Computed properties of Pb4SSeTe2 (C2)

Pb4SSeTe2 was built from Pb4SSeTe2 (Pmm2; itself made from PbS by substitution) by rearranging the Se and Te atoms into a pattern of space group C2.

Method
Our DFT code relaxed the cell in PBE, with our DFT code's soft PAW datasets, plane waves to 420 eV, Gaussian smearing of 0.02 eV. That geometry also served for the hybrid HSE06 (VASP).

Computing times, on virtual CPUs of a shared Intel Xeon (Granite Rapids) server
Method | k-points | One run
PBE (our DFT code) | 4×4×4 | 4 min on 2 CPUs
r2SCAN+rVV10 (our DFT code) | 4×4×4 | 3.7 min on 2 CPUs
HSE06 (VASP) | 2×2×2 | not given
One run is the wall time to compute the 16-atom cell from scratch, at fixed geometry with those k-points, plus any analysis of its bands, orbitals and charges, which differs between methods.

Spin-orbit coupling is left out of the properties listed below, though the crystal holds Pb and Te. The formation energy's elemental references include the S8 molecule.

Structure
The crystal is monoclinic (C2). Its primitive cell in fractional coordinates:
a, b, c = 7.788, 7.781, 10.159 Å; α, β, γ = 104.67°, 104.69°, 109.79°
S 0.2554 0.7554 0.0108
S 0.7558 0.2558 0.0116
Se 0.1309 0.1309 0.7619
Se 0.5106 0.0106 0.5213
Te 0.6304 0.6304 0.7609
Te 0.0041 0.5041 0.5081
Te 0.8754 0.8754 0.2507
Te 0.3838 0.3838 0.2677
Pb 0.0199 0.9943 0.9969
Pb 0.477 0.5026 0.9969
Pb 0.379 0.8905 0.7466
Pb 0.8677 0.3561 0.7466
Pb 0.2548 0.2394 0.509
Pb 0.7542 0.7696 0.509
Pb 0.0987 0.5991 0.2139
Pb 0.6152 0.1148 0.2139

Properties
Property | PBE | HSE06
Band gap (eV) | 0.60 | 1.06
Formation energy (eV/atom) | −0.455 | n/a
Volume per atom (Å³) | 32.50 | n/a
Harmonic-mean electron mass (m_e) | 0.180 | n/a

In PBE the gap is direct in this ordered cell; the valence edge is mainly Te p and Pb s; the conduction edge is mainly Pb p. The tight-binding model GFN1-xTB disagrees on the volume per atom, giving 27.84 Å³. Local-orbital LDA in the program CP2K disagrees on the band gap, giving 0.11 eV.

Stability
At 0 K, the machine-learned potential PET-OMat-S finds it unstable, with imaginary vibration at the zone centre (down to 62i cm⁻¹). In PBE another ordering, of space group Fmmm, lies 7 meV/atom lower.